Crystal record: Cd3STeSe (Pmm2)

This crystal was modelled from Cd3SSe2 (Imm2; itself made from CdSe by substitution) by making a 1 + 1 superlattice of Se and Te (001) planes.

Method
Structure relaxed by PBEsol in the program VASP. Also run on that structure: the hybrid HSE06@PBE (GPAW). Relaxed separately: the machine-learned potential PET-OMAD-S+D3(BJ).

Computing times, on virtual CPUs of a shared server
Method | k-points | One run
PBEsol (VASP) | 6×4×2 | not given
GLLB-SC (GPAW) | 6×4×2 | 2.3 min on 2 CPUs
HSE06@PBE (GPAW) | 3×2×1 | 50 s on 4 CPUs
PET-OMAD-S+D3(BJ) | n/a | under 1 s on 1 CPU
One run is the wall time to compute the 12-atom cell from scratch, at fixed geometry with those k-points, plus any analysis of its bands, orbitals and charges, which differs between methods.

Spin-orbit coupling is left out of the properties listed below, though the crystal holds Te. The formation energy's elemental references include the S8 molecule.

Properties
Property | Method and value
Band gap (eV) | PBEsol gives 0.37, HSE06@PBE gives 1.23
Formation energy (eV/atom) | PBEsol gives −0.500, PET-OMAD-S+D3(BJ) gives −0.456
Volume per atom (Å³) | PBEsol gives 28.86, PET-OMAD-S+D3(BJ) gives 27.85
Bulk modulus (GPa) | PET-OMAD-S+D3(BJ) gives 54
Harmonic-mean electron mass (m_e) | PBEsol gives 0.059
Harmonic-mean hole mass (m_e) | PBEsol gives 0.14

In PBEsol the gap is direct in this ordered cell.

Stability
At 0 K, PET-OMAD-S+D3(BJ) finds no imaginary vibration in a supercell of 48 atoms.

Structure
The crystal is orthorhombic (Pmm2). Its primitive cell in extended XYZ format, in Å:
12
Lattice="0 4.3437 0 0 0 6.1095 13.0508 0 0" pbc="T T T"
S 0 0 1.536
S 6.525 2.172 4.617
Te 4.294 0 1.521
Te 8.757 0 1.521
Se 10.974 2.172 4.559
Se 2.077 2.172 4.559
Cd 11.073 0 6.071
Cd 4.392 2.172 3.247
Cd 0 2.172 2.898
Cd 6.525 0 5.973
Cd 1.978 0 6.071
Cd 8.659 2.172 3.247